Relaxed structures: Hf3TiSe8

In a sheet of Hf3TiSe8, one Se atom in 24 (site 1 of 4) was replaced by Cl, Br or Sb. All runs used one cell of 36 atoms, in which the atoms and the in-plane lattice relaxed.

A sheet of Hf3TiSe8, relaxed in PBEsol:
36
Lattice="12.652 0 0 0 10.9725 0 0 0 16.2057" pbc="T T F"
Se 7.413 0 6.525
Se 4.203 1.829 6.499
Se 7.413 3.657 6.525
Se 4.203 5.486 6.499
Se 7.413 7.315 6.525
Se 4.203 9.144 6.499
Se 0.961 0 6.573
Se 10.621 1.829 6.555
Se 0.961 3.657 6.573
Se 10.621 5.486 6.555
Se 0.961 7.315 6.573
Se 10.621 9.144 6.555
Hf 3.107 0 8.076
Hf 9.545 0 8.129
Ti 0 1.829 8.103
Hf 6.326 1.829 8.103
Hf 3.107 3.657 8.076
Hf 9.545 3.657 8.129
Ti 0 5.486 8.103
Hf 6.326 5.486 8.103
Hf 3.107 7.315 8.076
Hf 9.545 7.315 8.129
Ti 0 9.144 8.103
Hf 6.326 9.144 8.103
Se 11.691 0 9.632
Se 11.691 3.657 9.632
Se 11.691 7.315 9.632
Se 5.239 0 9.681
Se 2.031 1.829 9.65
Se 8.449 1.829 9.707
Se 5.239 3.657 9.681
Se 2.031 5.486 9.65
Se 8.449 5.486 9.707
Se 5.239 7.315 9.681
Se 2.031 9.144 9.65
Se 8.449 9.144 9.707

Cl substituting for Se (site 1 of 4) in a sheet of Hf3TiSe8, 1 in 24, relaxed in PBEsol:
36
Lattice="12.6429 0 0 0 10.9573 0 0 0 16.2057" pbc="T T F"
Se 4.202 1.826 6.492
Se 10.56 1.826 6.53
Se 4.224 5.509 6.499
Se 4.224 9.101 6.499
Se 0.967 0.01 6.559
Se 0.967 3.642 6.559
Se 7.411 3.657 6.55
Se 10.599 5.477 6.559
Se 0.98 7.305 6.571
Se 7.398 7.305 6.559
Se 10.599 9.133 6.559
Se 7.411 10.952 6.55
Ti 12.498 1.826 8.002
Hf 3.148 3.718 8.006
Hf 3.148 10.892 8.006
Hf 6.322 1.826 8.12
Ti 0.003 5.459 8.083
Hf 3.073 7.305 8.123
Ti 0.003 9.151 8.083
Hf 9.509 3.673 8.169
Hf 6.343 5.5 8.151
Hf 9.586 7.305 8.151
Hf 6.343 9.11 8.151
Hf 9.509 10.936 8.169
Cl 2.064 1.826 9.463
Se 11.704 0.041 9.62
Se 11.704 3.611 9.62
Se 11.701 7.305 9.642
Se 5.194 0.004 9.684
Se 8.426 1.826 9.736
Se 5.194 3.648 9.684
Se 2.039 5.443 9.66
Se 5.242 7.305 9.724
Se 2.039 9.167 9.66
Se 8.457 5.48 9.753
Se 8.457 9.13 9.753

Br substituting for Se (site 1 of 4) in a sheet of Hf3TiSe8, 1 in 24, relaxed in PBEsol:
36
Lattice="12.6706 0 0 0 10.9774 0 0 0 16.2057" pbc="T T F"
Se 4.195 1.83 6.512
Se 10.585 1.83 6.526
Se 7.422 3.661 6.535
Se 4.233 5.52 6.492
Se 10.629 5.484 6.547
Se 7.419 7.318 6.539
Se 4.233 9.117 6.492
Se 10.629 9.152 6.547
Se 7.422 10.976 6.535
Se 0.973 0.023 6.589
Se 0.973 3.636 6.589
Se 0.98 7.318 6.568
Ti 12.508 1.83 8.024
Hf 3.165 3.739 8.014
Hf 3.165 10.897 8.014
Hf 6.338 1.83 8.114
Ti 0.004 5.475 8.082
Hf 6.364 5.511 8.132
Hf 3.085 7.318 8.113
Hf 9.607 7.318 8.127
Hf 6.364 9.125 8.132
Ti 0.004 9.162 8.082
Hf 9.525 3.682 8.151
Hf 9.525 10.955 8.151
Se 11.704 0.025 9.619
Se 11.704 3.634 9.619
Se 11.717 7.318 9.633
Br 2.066 1.83 9.677
Se 8.445 1.83 9.718
Se 5.228 3.665 9.675
Se 2.041 5.471 9.657
Se 8.476 5.495 9.731
Se 5.259 7.318 9.703
Se 8.476 9.142 9.731
Se 2.041 9.166 9.657
Se 5.228 10.971 9.675

Sb substituting for Se (site 1 of 4) in a sheet of Hf3TiSe8, 1 in 24, relaxed in PBEsol:
36
Lattice="12.6431 0 0 0 10.9273 0 0 0 16.2057" pbc="T T F"
Se 4.231 1.821 6.466
Se 10.573 1.821 6.507
Se 0.973 3.669 6.521
Se 7.406 3.661 6.535
Se 4.216 5.49 6.506
Se 10.604 5.482 6.539
Se 4.216 9.079 6.506
Se 10.604 9.088 6.539
Se 0.973 10.901 6.521
Se 7.406 10.909 6.535
Se 0.974 7.285 6.57
Se 7.397 7.285 6.551
Ti 0.026 1.821 7.955
Hf 3.124 3.66 8.007
Hf 3.124 10.91 8.007
Hf 9.561 0.009 8.117
Hf 6.332 1.821 8.103
Hf 9.561 3.633 8.117
Hf 6.332 5.457 8.15
Ti 12.61 5.476 8.095
Hf 3.089 7.285 8.109
Hf 9.517 7.285 8.145
Hf 6.332 9.113 8.15
Ti 12.61 9.094 8.095
Se 11.728 -0.001 9.601
Se 11.728 3.643 9.601
Se 2.015 5.423 9.65
Se 11.681 7.285 9.639
Se 2.015 9.146 9.65
Se 5.204 0.028 9.687
Se 8.465 1.821 9.703
Se 5.204 3.614 9.687
Se 8.458 5.448 9.732
Se 5.228 7.285 9.712
Se 8.458 9.122 9.732
Sb 1.924 1.821 9.967
